Relaxed structures: Ga3Al2As5

Biaxial strain was applied to Ga3Al2As5 in the (001) plane. Positive strain is tensile. The atoms and the rest of the lattice relaxed, so that the only stress is the imposed one.

Ga3Al2As5 (I-4m2), -2% biaxial strain in the (001) plane, relaxed in r2SCAN (VASP):
{"group": "I-4m2", "cell": {"a": 3.934, "c": 28.809}, "sites": [["Al", "4e", 0, 0, 0.1998], ["As", "2d", 0, 0.5, 0.75], ["As", "4f", 0, 0.5, 0.1499], ["As", "4f", 0, 0.5, 0.5499], ["Ga", "2a", 0, 0, 0], ["Ga", "4e", 0, 0, 0.4002]]}

Ga3Al2As5 (I-4m2), -2% biaxial strain in the (001) plane, relaxed in PBEsol (VASP):
{"group": "I-4m2", "cell": {"a": 3.934, "c": 28.808}, "sites": [["Al", "4e", 0, 0, 0.3003], ["As", "2c", 0, 0.5, 0.25], ["As", "4f", 0, 0.5, 0.0498], ["As", "4f", 0, 0.5, 0.6496], ["Ga", "2b", 0, 0, 0.5], ["Ga", "4e", 0, 0, 0.0996]]}

Ga3Al2As5 (I-4m2), -1% biaxial strain in the (001) plane, relaxed in r2SCAN (VASP):
{"group": "I-4m2", "cell": {"a": 3.974, "c": 28.555}, "sites": [["Al", "4e", 0, 0, 0.1999], ["As", "2d", 0, 0.5, 0.75], ["As", "4f", 0, 0.5, 0.1499], ["As", "4f", 0, 0.5, 0.5499], ["Ga", "2a", 0, 0, 0], ["Ga", "4e", 0, 0, 0.4002]]}

Ga3Al2As5 (I-4m2), -1% biaxial strain in the (001) plane, relaxed in PBEsol (VASP):
{"group": "I-4m2", "cell": {"a": 3.974, "c": 28.546}, "sites": [["Al", "4e", 0, 0, 0.1998], ["As", "2d", 0, 0.5, 0.75], ["As", "4f", 0, 0.5, 0.1497], ["As", "4f", 0, 0.5, 0.5498], ["Ga", "2a", 0, 0, 0], ["Ga", "4e", 0, 0, 0.4003]]}

Ga3Al2As5 (I-4m2), +1% biaxial strain in the (001) plane, relaxed in r2SCAN (VASP):
{"group": "I-4m2", "cell": {"a": 4.054, "c": 28.042}, "sites": [["Al", "4e", 0, 0, 0.2], ["As", "2d", 0, 0.5, 0.75], ["As", "4f", 0, 0.5, 0.1502], ["As", "4f", 0, 0.5, 0.55], ["Ga", "2a", 0, 0, 0], ["Ga", "4e", 0, 0, 0.4001]]}

Ga3Al2As5 (I-4m2), +1% biaxial strain in the (001) plane, relaxed in PBEsol (VASP):
{"group": "I-4m2", "cell": {"a": 4.054, "c": 28.006}, "sites": [["Al", "4e", 0, 0, 0.1998], ["As", "2d", 0, 0.5, 0.75], ["As", "4f", 0, 0.5, 0.1498], ["As", "4f", 0, 0.5, 0.5499], ["Ga", "2a", 0, 0, 0], ["Ga", "4e", 0, 0, 0.4002]]}

Ga3Al2As5 (I-4m2), +2% biaxial strain in the (001) plane, relaxed in r2SCAN (VASP):
{"group": "I-4m2", "cell": {"a": 4.094, "c": 27.781}, "sites": [["Al", "4e", 0, 0, 0.2], ["As", "2d", 0, 0.5, 0.75], ["As", "4f", 0, 0.5, 0.1503], ["As", "4f", 0, 0.5, 0.55], ["Ga", "2a", 0, 0, 0], ["Ga", "4e", 0, 0, 0.4]]}

Ga3Al2As5 (I-4m2), +2% biaxial strain in the (001) plane, relaxed in PBEsol (VASP):
{"group": "I-4m2", "cell": {"a": 4.095, "c": 27.729}, "sites": [["Al", "4e", 0, 0, 0.1999], ["As", "2d", 0, 0.5, 0.75], ["As", "4f", 0, 0.5, 0.1499], ["As", "4f", 0, 0.5, 0.5499], ["Ga", "2a", 0, 0, 0], ["Ga", "4e", 0, 0, 0.4002]]}

Ga3Al2As5 (I-4m2), +2% biaxial strain in the (001) plane, other dimensions held, relaxed in r2SCAN (VASP):
{"group": "I-4m2", "cell": {"a": 4.094, "c": 28.301}, "sites": [["Al", "4e", 0, 0, 0.2], ["As", "2d", 0, 0.5, 0.75], ["As", "4f", 0, 0.5, 0.1502], ["As", "4f", 0, 0.5, 0.55], ["Ga", "2a", 0, 0, 0], ["Ga", "4e", 0, 0, 0.4]]}

Ga3Al2As5 (I-4m2), +2% biaxial strain in the (001) plane, other dimensions held, relaxed in PBEsol (VASP):
{"group": "I-4m2", "cell": {"a": 4.095, "c": 28.279}, "sites": [["Al", "4e", 0, 0, 0.1999], ["As", "2d", 0, 0.5, 0.75], ["As", "4f", 0, 0.5, 0.1499], ["As", "4f", 0, 0.5, 0.5499], ["Ga", "2a", 0, 0, 0], ["Ga", "4e", 0, 0, 0.4002]]}
